Relaxed structures: Ga

Biaxial strain was applied to pure Ga in the (100) plane. Positive strain is tensile. The atoms and the rest of the lattice relaxed, so that the only stress is the imposed one.

Ga (Cmce), -1% biaxial strain in the (100) plane, relaxed in PBEsol (GPAW) (doubtful: the k-mesh, or the interpolation on it, may be too coarse):
{"group": "Cmce", "cell": {"a": 4.588, "b": 7.556, "c": 4.432}, "sites": [["Ga", "8f", 0, 0.1561, 0.9142]]}

Ga (Cmce), -0.5% biaxial strain in the (100) plane, relaxed in PBEsol (GPAW) (doubtful: the k-mesh, or the interpolation on it, may be too coarse):
{"group": "Cmce", "cell": {"a": 4.571, "b": 7.594, "c": 4.454}, "sites": [["Ga", "8f", 0, 0.156, 0.9156]]}

Ga (Cmce), +0.5% biaxial strain in the (100) plane, relaxed in PBEsol (GPAW) (doubtful: the k-mesh, or the interpolation on it, may be too coarse):
{"group": "Cmce", "cell": {"a": 4.517, "b": 7.67, "c": 4.499}, "sites": [["Ga", "8f", 0, 0.1555, 0.9182]]}

Ga (Cmce), +1% biaxial strain in the (100) plane, relaxed in PBEsol (GPAW) (doubtful):
{"group": "Cmce", "cell": {"a": 4.48, "b": 7.709, "c": 4.521}, "sites": [["Ga", "8f", 0, 0.1552, 0.9195]]}

Ga (Cmce), +1% biaxial strain in the (100) plane, other dimensions held, relaxed in PBEsol (GPAW) (doubtful: the k-mesh, or the interpolation on it, may be too coarse):
{"group": "Cmce", "cell": {"a": 4.548, "b": 7.709, "c": 4.521}, "sites": [["Ga", "8f", 0, 0.1557, 0.9183]]}
